Zr2TiN3 (P21/m)

The starting structure is that of ZrN (Fm-3m), with 1/3 of the Zr replaced by Ti in one ordered arrangement.

How was it computed?
VASP relaxed the cell in PBEsol, with PBE PAW potentials (N, Ti_sv, Zr_sv), a 520 eV cutoff, Gaussian smearing of 0.1 eV. A copy was also relaxed with the machine-learned potential SevenNet-0.

Computing times, on virtual CPUs of a shared server
Method | k-points | One run
PBEsol (VASP) | 6×11×5 | 3 min on 4 CPUs
r2SCAN (VASP) | 6×11×5 | 4.8 min on 8 CPUs
SevenNet-0 | n/a | under 1 s on 1 CPU
One run is the wall time to compute the 12-atom cell from scratch, at fixed geometry with those k-points, plus any analysis of its bands, orbitals and charges, which differs between methods.

The density of states is a broadened average over interpolated bands, and can be 20% or more from the value at the Fermi level itself.

Where are the atoms?
The crystal is monoclinic (P21/m). Its primitive cell in POSCAR format:
Zr2TiN3
1.0
-0.0061 5.4476 0
0 0 3.1508
7.6989 0 0
N Ti Zr
6 2 4
Direct
0.9097 0.75 0.6722
0.2659 0.75 0.0044
0.5763 0.75 0.324
0.4237 0.25 0.676
0.7341 0.25 0.9956
0.0903 0.25 0.3278
0.5807 0.75 0.8388
0.4193 0.25 0.1612
0.9136 0.75 0.1634
0.2533 0.75 0.4984
0.0864 0.25 0.8366
0.7467 0.25 0.5016

What is known of its stability?
At 0 K, SevenNet-0 finds no imaginary vibration in a supercell of 24 atoms.

What does the calculation predict?
Method | Formation energy (eV/atom) | Volume per atom (Å³) | Bulk modulus (GPa) | Density of states within 0.4 eV of E_F (states/eV per atom)
PBEsol | −1.920 | 11.01 | n/a | 0.36
SevenNet-0 | −1.702 | 11.47 | 269 | n/a

It has no band gap in PBEsol, and the states at the Fermi level are mainly Ti d and Zr d.